Hg5S2Se2Te (Imm2)

The starting structure is that of Cd5S4Te (I-4m2), with half of the S replaced by Se and Cd replaced by Hg in one ordered arrangement.

Structure relaxed by PBEsol in the program VASP. Relaxed separately: the machine-learned potential PET-OMat-S.

Computing times, on virtual CPUs of a shared server
Method | k-points | One run
PBEsol (VASP) | 6×6×6 | 5.1 min on 2 CPUs
PET-OMat-S | n/a | under 1 s on 1 CPU
One run is the wall time to compute the 10-atom cell from scratch, at fixed geometry with those k-points, plus any analysis of its bands, orbitals and charges, which differs between methods.

The formation energy's elemental references include the S8 molecule.

The crystal is orthorhombic (Imm2). Its primitive cell in POSCAR format:
Hg5S2Se2Te
1.0
0 -4.3424 0
-4.3421 0 0
2.171 -2.1712 -15.1765
S Se Te Hg
2 2 1 5
Direct
0.4483 0.0517 0.1033
0.8576 0.6424 0.2848
0.6457 0.8543 0.7086
0.0444 0.4556 0.9112
0.2541 0.2459 0.4919
0.8116 0.1884 0.3767
0.1966 0.8034 0.6068
0.5949 0.4051 0.8103
0.9938 0.0062 0.0125
0.4031 0.5969 0.1939

Property | PBEsol | PET-OMat-S
Formation energy (eV/atom) | −0.164 | −0.147
Volume per atom (Å³) | 28.62 | 30.39
Bulk modulus (GPa) | 52 | 42
Highest TO phonon at Γ (cm⁻¹) | 245 | 225

It has no band gap in PBEsol. The force field Stillinger-Weber disagrees on the highest TO phonon at Γ, giving 339 cm⁻¹.

At 0 K, PBEsol finds no imaginary vibration at the zone centre.